Relaxed structures from a DFT study of SiGe (F-43m) with Bi on 6.25% of the Si sites (1.5×10²¹ cm⁻³); ordered alloy, periodic array of neutral dopants, at the undoped r2SCAN lattice

They can include metastable forms, forms that only their symmetry keeps from distorting, and reference structures, such as a clean host or a free molecule. Many lattices were held, and may come from another functional.

A doped cell (BiGe16Si15), relaxed in r2SCAN on the undoped crystal's lattice:
{"group": "I-43m", "cell": {"a": 11.094}, "sites": [["Bi", "2a", 0, 0, 0], ["Ge", "8c", 0.1395, 0.1395, 0.8605], ["Ge", "24g", 0.1234, 0.1234, 0.3753], ["Si", "6b", 0, 0, 0.5], ["Si", "24g", 0.0012, 0.2534, 0.2534]]}
